AgFeMn2O6 (R3)

This crystal was built from CuFeMn2O6 (R3; itself made from NiTiO3 by substitution) by replacing Cu by Ag.

PBEsol: plane-wave DFT, gave the structure
HSE06: hybrid DFT, at the PBEsol geometry
SevenNet-l3i5: machine-learned potential, relaxed for itself

Computing times, on virtual CPUs of a shared Intel Xeon (Granite Rapids) server
Method | k-points | One run
PBEsol | 7×7×7 | 2.5 min on 2 CPUs
r2SCAN | 7×7×7 | 3.1 min on 2 CPUs
HSE06 | 4×4×4 | 3.4 min on 4 CPUs
SevenNet-l3i5 | n/a | under 1 s on 1 CPU
One run is the wall time to compute the 10-atom cell from scratch, at fixed geometry with those k-points, plus any analysis of its bands, orbitals and charges, which differs between methods.

The formation energy's elemental references include antiferromagnetic fcc Mn. Bulk AgFeMn2O6 was computed with one antiparallel order, which can lower its symmetry. At its relaxed geometry under PBEsol, the parallel order ends about 210 meV per magnetic atom higher, and no other order was tried.

data_AgFeMn2O6
_symmetry_space_group_name_H-M 'R3'
_symmetry_Int_Tables_number 146
_cell_length_a 4.97
_cell_length_b 4.97
_cell_length_c 14.232
_cell_angle_alpha 90
_cell_angle_beta 90
_cell_angle_gamma 120
loop_
_atom_site_label
_atom_site_fract_x
_atom_site_fract_y
_atom_site_fract_z
O1 0.3382 0.0071 0.0945
O2 0.3201 0.2518 0.2416
Mn1 0 0 0.8398
Mn2 0 0 0.1579
Fe1 0 0 0.3636
Ag1 0 0 0.6302

Mn has 6 O at 1.84 to 1.97 Å; Fe has 6 O at 1.91 to 2.26 Å; Ag has 6 O at 2.18 to 2.47 Å.

Property | Method and value
Band gap (eV) | PBEsol gives 0.28, HSE06 gives 1.39
Formation energy (eV/atom) | PBEsol gives −1.329
Spin moment per atom (μB) | PBEsol gives 0.10, HSE06 gives 0.10
Volume per atom (Å³) | PBEsol gives 10.15, SevenNet-l3i5 gives 10.93
Bulk modulus (GPa) | SevenNet-l3i5 gives 142

The PBEsol gap is so narrow that the bands may be crossed or inverted.

At 0 K, SevenNet-l3i5 finds no imaginary vibration in a supercell of 80 atoms.